Relaxed structures: PbCdTe2

One point defect at a time was put into PbCdTe2: Cd-on-Te antisite; Pb vacancy; Pb interstitial. The perfect cell has 28 atoms. Its lattice was held, and the atoms relaxed.

A neutral Cd-on-Te antisite in PbCdTe2 (R-3m), 28-atom cell, spin-polarized, relaxed in PBEsol (VASP):
{"group": "R3", "cell": {"a": 11.666, "c": 21.449}, "sites": [["Cd", "3a", 0, 0, 0.0536], ["Cd", "3a", 0, 0, 0.784], ["Cd", "9b", 0.0456, 0.2379, 0.4506], ["Cd", "9b", 0.1315, 0.7134, 0.7882], ["Pb", "3a", 0, 0, 0.2856], ["Pb", "9b", 0.0488, 0.2359, 0.9528], ["Pb", "9b", 0.1438, 0.7141, 0.2841], ["Te", "3a", 0, 0, 0.5277], ["Te", "9b", 0.0368, 0.2332, 0.1959], ["Te", "9b", 0.0508, 0.2405, 0.7072], ["Te", "9b", 0.1415, 0.7154, 0.0428], ["Te", "9b", 0.1472, 0.7205, 0.5282]]}

A neutral Pb interstitial in PbCdTe2 (R-3m), 28-atom cell, relaxed in PBEsol (VASP):
{"group": "R3", "cell": {"a": 11.666, "c": 21.449}, "sites": [["Cd", "3a", 0, 0, 0.1955], ["Cd", "9b", 0.0334, 0.2311, 0.7332], ["Cd", "9b", 0.1448, 0.7223, 0.0586], ["Pb", "3a", 0, 0, 0.0472], ["Pb", "3a", 0, 0, 0.5668], ["Pb", "9b", 0.0484, 0.4632, 0.8963], ["Pb", "9b", 0.1405, 0.7117, 0.5615], ["Te", "3a", 0, 0, 0.3258], ["Te", "3a", 0, 0, 0.8096], ["Te", "9b", 0.0478, 0.2521, 0.9802], ["Te", "9b", 0.0577, 0.2351, 0.4694], ["Te", "9b", 0.1362, 0.6987, 0.3239], ["Te", "9b", 0.1393, 0.7194, 0.8026]]}
